Tetragonal KCoMnAs2 from first principles

The starting structure is that of KFe2As2 (I4/mmm), with Fe replaced by equal parts of Mn and Co in one ordered arrangement.

PBEsol: plane-wave DFT (our DFT code), gave the structure
PET-OMat-S: machine-learned potential, relaxed for itself
LDA: plane-wave DFT (VASP), at the PBEsol geometry

Computing times, on virtual CPUs of a shared Intel Xeon (Granite Rapids) server
Method | k-points | One run
PBEsol (our DFT code) | 9×9×9 | 1.7 min on 8 CPUs
LDA (VASP) | 9×9×9 | not given
PET-OMat-S | n/a | under 1 s on 1 CPU
One run is the wall time to compute the 5-atom cell from scratch, at fixed geometry with those k-points, plus any analysis of its bands, orbitals and charges, which differs between methods.

The density of states is a broadened average over interpolated bands, and can be 20% or more from the value at the Fermi level itself. The formation energy's elemental references include antiferromagnetic fcc Mn. Bulk KCoMnAs2 was computed with parallel spins. At its relaxed geometry under PBEsol, one antiparallel start ends within 15 meV per magnetic atom, so the true order is left open.

data_KCoMnAs2
_symmetry_space_group_name_H-M 'I-4m2'
_symmetry_Int_Tables_number 119
_cell_length_a 3.775
_cell_length_b 3.775
_cell_length_c 13.602
_cell_angle_alpha 90
_cell_angle_beta 90
_cell_angle_gamma 90
loop_
_atom_site_label
_atom_site_fract_x
_atom_site_fract_y
_atom_site_fract_z
K1 0 0 0
Mn1 0 0.5 0.25
Co1 0.5 0 0.25
As1 0 0 0.3501

Property | PBEsol | PET-OMat-S | LDA
Formation energy (eV/atom) | −0.366 | −0.380 | n/a
Spin moment per atom (μB) | 0.29 | n/a | 0.29
Volume per atom (Å³) | 19.38 | 20.65 | n/a
Bulk modulus (GPa) | n/a | 37 | n/a
Density of states at E_F (states/eV per atom) | 0.38 | n/a | 0.54
Highest phonon at Γ (cm⁻¹) | 311 | 289 | n/a

It has no band gap in PBEsol, and the states at the Fermi level are mainly Mn d and Co d. r2SCAN in our DFT code has no result, as it didn't converge within the allowed steps.

At 0 K, PBEsol finds no imaginary vibration at the zone centre.